Relaxed structures: Li2IrFeO4

Hydrostatic pressure was applied to Li2IrFeO4. The atoms and the lattice relaxed at each pressure.

Li2IrFeO4 (R-3m), at 1.5 GPa, spin-polarized, relaxed in PBE (Quantum ESPRESSO) (doubtful: the run may have ended in a false, metastable or unconverged electronic or spin state):
{"group": "R-3m", "cell": {"a": 3.005, "c": 28.501}, "sites": [["Fe", "3a", 0, 0, 0], ["Ir", "3b", 0, 0, 0.5], ["Li", "6c", 0, 0, 0.2535], ["O", "6c", 0, 0, 0.1268], ["O", "6c", 0, 0, 0.3696]]}

Li2IrFeO4 (R-3m), at 3 GPa, spin-polarized, relaxed in PBE (Quantum ESPRESSO) (doubtful: the run may have ended in a false, metastable or unconverged electronic or spin state):
{"group": "R-3m", "cell": {"a": 2.996, "c": 28.369}, "sites": [["Fe", "3a", 0, 0, 0], ["Ir", "3b", 0, 0, 0.5], ["Li", "6c", 0, 0, 0.2535], ["O", "6c", 0, 0, 0.1264], ["O", "6c", 0, 0, 0.3699]]}

Li2IrFeO4 (R-3m), at 6 GPa, spin-polarized, relaxed in PBE (Quantum ESPRESSO) (doubtful: the run may have ended in a false, metastable or unconverged electronic or spin state):
{"group": "R-3m", "cell": {"a": 2.978, "c": 28.122}, "sites": [["Fe", "3a", 0, 0, 0], ["Ir", "3b", 0, 0, 0.5], ["Li", "6c", 0, 0, 0.2535], ["O", "6c", 0, 0, 0.1258], ["O", "6c", 0, 0, 0.3704]]}
